Computed properties of Hf2Ni4ZnGa (P312)

Hf2Ni4ZnGa was derived from Hf2Ni4ZnGa (P-3m1) by rearranging the Zn and Ga atoms into a pattern of space group P312.

We optimised the atoms and lattice with plane-wave r2SCAN in VASP, keeping the symmetry. For comparison we relaxed it with the machine-learned potential PET-OMat-S.

Computing times, on virtual CPUs of a shared Intel Xeon server
Method | k-points | One run
r2SCAN (VASP) | 6×6×4 | 7.8 min on 16 CPUs
OFR2 (VASP) | 6×6×4 | 4 min on 16 CPUs
PET-OMat-S | n/a | under 1 s on 1 CPU
One run is the wall time to compute the 24-atom cell from scratch, at fixed geometry with those k-points, plus any analysis of its bands, orbitals and charges, which differs between methods.

The properties listed below are for a state with no moment on Ni. The density of states is a broadened average over interpolated bands, and can be 20% or more from the value at the Fermi level itself. The k-mesh alone can make changes of about 3% in the density of states, so its trend here is hardly resolved.

Trigonal, P312 (No. 149), with a = 6.997 Å, c = 7.935 Å
Ni 6l (0.0001, 0.3344, 0.586), 6l (0.0010, 0.6665, 0.087)
Zn 1a (0, 0, 0), 1e (2/3, 1/3, 0), 1b (0, 0, 1/2)
Ga 1c (1/3, 2/3, 0), 1f (2/3, 1/3, 1/2), 1d (1/3, 2/3, 1/2)
Hf 6l (0.3326, 0.0005, 0.249)

Method | Formation energy (eV/atom) | Volume per atom (Å³) | Bulk modulus (GPa) | Density of states within 0.4 eV of E_F (states/eV per atom)
r2SCAN | −0.530 | 14.02 | n/a | 0.56
PET-OMat-S | −0.520 | 14.37 | 158 | n/a

It has no band gap in r2SCAN, and the states at the Fermi level are mainly Ni d and Hf d. r2SCAN in the program GPAW has no result, as it didn't converge within the allowed steps. PBEsol in the program GPAW has no result, as it didn't converge within the allowed steps.

At 0 K, PET-OMat-S finds no imaginary vibration at the zone centre.